Relaxed structures: Cd3B2Ge3C2

Hydrostatic pressure was applied to Cd3B2Ge3C2. The atoms and the lattice relaxed at each pressure.

Cd3B2Ge3C2 (P-6m2), unstable to distortion according to a learned potential, relaxed in r2SCAN (VASP):
{"group": "P-6m2", "cell": {"a": 3.601, "c": 13.908}, "sites": [["B", "2g", 0, 0, 0.2006], ["C", "1c", "1/3", "2/3", 0], ["C", "1f", "2/3", "1/3", 0.5], ["Cd", "1a", 0, 0, 0], ["Cd", "2i", "2/3", "1/3", 0.318], ["Ge", "1b", 0, 0, 0.5], ["Ge", "2h", "1/3", "2/3", 0.1548]]}

Cd3B2Ge3C2 (P-6m2), at 1.5 GPa, relaxed in r2SCAN (VASP):
{"group": "P-6m2", "cell": {"a": 3.588, "c": 13.791}, "sites": [["B", "2g", 0, 0, 0.2017], ["C", "1c", "1/3", "2/3", 0], ["C", "1f", "2/3", "1/3", 0.5], ["Cd", "1a", 0, 0, 0], ["Cd", "2i", "2/3", "1/3", 0.3186], ["Ge", "1b", 0, 0, 0.5], ["Ge", "2h", "1/3", "2/3", 0.1554]]}

Cd3B2Ge3C2 (P-6m2), at 1.5 GPa, relaxed in PBEsol (VASP):
{"group": "P-6m2", "cell": {"a": 3.576, "c": 13.594}, "sites": [["B", "2g", 0, 0, 0.2048], ["C", "1c", "1/3", "2/3", 0], ["C", "1f", "2/3", "1/3", 0.5], ["Cd", "1a", 0, 0, 0], ["Cd", "2i", "2/3", "1/3", 0.3194], ["Ge", "1b", 0, 0, 0.5], ["Ge", "2h", "1/3", "2/3", 0.1569]]}

Cd3B2Ge3C2 (P-6m2), at 3 GPa, relaxed in r2SCAN (VASP):
{"group": "P-6m2", "cell": {"a": 3.576, "c": 13.69}, "sites": [["B", "2g", 0, 0, 0.2027], ["C", "1c", "1/3", "2/3", 0], ["C", "1f", "2/3", "1/3", 0.5], ["Cd", "1a", 0, 0, 0], ["Cd", "2i", "2/3", "1/3", 0.319], ["Ge", "1b", 0, 0, 0.5], ["Ge", "2h", "1/3", "2/3", 0.1559]]}

Cd3B2Ge3C2 (P-6m2), at 3 GPa, relaxed in PBEsol (VASP):
{"group": "P-6m2", "cell": {"a": 3.564, "c": 13.501}, "sites": [["B", "2g", 0, 0, 0.2056], ["C", "1c", "1/3", "2/3", 0], ["C", "1f", "2/3", "1/3", 0.5], ["Cd", "1a", 0, 0, 0], ["Cd", "2i", "2/3", "1/3", 0.3198], ["Ge", "1b", 0, 0, 0.5], ["Ge", "2h", "1/3", "2/3", 0.1573]]}

Cd3B2Ge3C2 (P-6m2), at 4.5 GPa, relaxed in r2SCAN (VASP):
{"group": "P-6m2", "cell": {"a": 3.564, "c": 13.602}, "sites": [["B", "2g", 0, 0, 0.2034], ["C", "1c", "1/3", "2/3", 0], ["C", "1f", "2/3", "1/3", 0.5], ["Cd", "1a", 0, 0, 0], ["Cd", "2i", "2/3", "1/3", 0.3194], ["Ge", "1b", 0, 0, 0.5], ["Ge", "2h", "1/3", "2/3", 0.1563]]}

Cd3B2Ge3C2 (P-6m2), at 4.5 GPa, relaxed in PBEsol (VASP):
{"group": "P-6m2", "cell": {"a": 3.552, "c": 13.417}, "sites": [["B", "2g", 0, 0, 0.2063], ["C", "1c", "1/3", "2/3", 0], ["C", "1f", "2/3", "1/3", 0.5], ["Cd", "1a", 0, 0, 0], ["Cd", "2i", "2/3", "1/3", 0.3201], ["Ge", "1b", 0, 0, 0.5], ["Ge", "2h", "1/3", "2/3", 0.1576]]}

Cd3B2Ge3C2 (P-6m2), at 6 GPa, relaxed in r2SCAN (VASP):
{"group": "P-6m2", "cell": {"a": 3.552, "c": 13.518}, "sites": [["B", "2g", 0, 0, 0.2042], ["C", "1c", "1/3", "2/3", 0], ["C", "1f", "2/3", "1/3", 0.5], ["Cd", "1a", 0, 0, 0], ["Cd", "2i", "2/3", "1/3", 0.3197], ["Ge", "1b", 0, 0, 0.5], ["Ge", "2h", "1/3", "2/3", 0.1567]]}

Cd3B2Ge3C2 (P-6m2), at 6 GPa, relaxed in PBEsol (VASP):
{"group": "P-6m2", "cell": {"a": 3.541, "c": 13.342}, "sites": [["B", "2g", 0, 0, 0.2069], ["C", "1c", "1/3", "2/3", 0], ["C", "1f", "2/3", "1/3", 0.5], ["Cd", "1a", 0, 0, 0], ["Cd", "2i", "2/3", "1/3", 0.3203], ["Ge", "1b", 0, 0, 0.5], ["Ge", "2h", "1/3", "2/3", 0.1579]]}
